Crystal record: ScHf3C2O2 (P3m1)

ScHf3C2O2 was modelled from ScHf3C2S2 (P3m1) by replacing S by O.

We optimised the atoms and lattice with plane-wave r2SCAN in VASP, keeping the symmetry. We then ran RPA@r2SCAN (VASP) on the result. For comparison we relaxed it with the machine-learned potential MACE-MPA-0.

Computing times, on virtual CPUs of a shared Intel Xeon server
Method | k-points | One run
r2SCAN (VASP) | 13×13×3 | not given
r2SCAN (GPAW) | 13×13×3 | 3.4 min on 8 CPUs
mBEEF (VASP) | 13×13×3 | not given
RPA@r2SCAN (VASP) | n/a | not given
MACE-MPA-0 | n/a | under 1 s on 1 CPU
One run is the wall time to compute the 8-atom cell from scratch, at fixed geometry with those k-points, plus any analysis of its bands, orbitals and charges, which differs between methods. The RPA's time for a cell covers about twenty starts of its program, on the primitive cell and several k-meshes, which count as one run.

The formation energy's elemental references include diamond-cubic C. The RPA's numerical error is about 5 meV per atom in a crystal with a clear gap and 15 in one without, or at times three times that, so it doesn't resolve smaller differences. The density of states is a broadened average over interpolated bands, and can be 20% or more from the value at the Fermi level itself.

The crystal is trigonal, P3m1 (No. 156), with a = 3.203 Å, c = 11.025 Å. Its sites are C 1c (2/3, 1/3, 0.3973), 1c (2/3, 1/3, 0.8950); O 1a (0, 0, 0.6488), 1b (1/3, 2/3, 0.1530); Sc 1a (0, 0, 0.0116); Hf 1a (0, 0, 0.2853), 1b (1/3, 2/3, 0.5084), 1b (1/3, 2/3, 0.7863).

Formation energy (eV/atom): r2SCAN gives −1.988, RPA@r2SCAN gives −1.856, MACE-MPA-0 gives −1.809
Volume per atom (Å³): r2SCAN gives 12.25, MACE-MPA-0 gives 12.42
Bulk modulus (GPa): MACE-MPA-0 gives 186
Density of states at E_F (states/eV per atom): r2SCAN gives 0.28

It has no band gap in r2SCAN, and the states at the Fermi level are mainly Hf d and Sc d.

At 0 K, MACE-MPA-0 finds no imaginary vibration in a supercell of 32 atoms.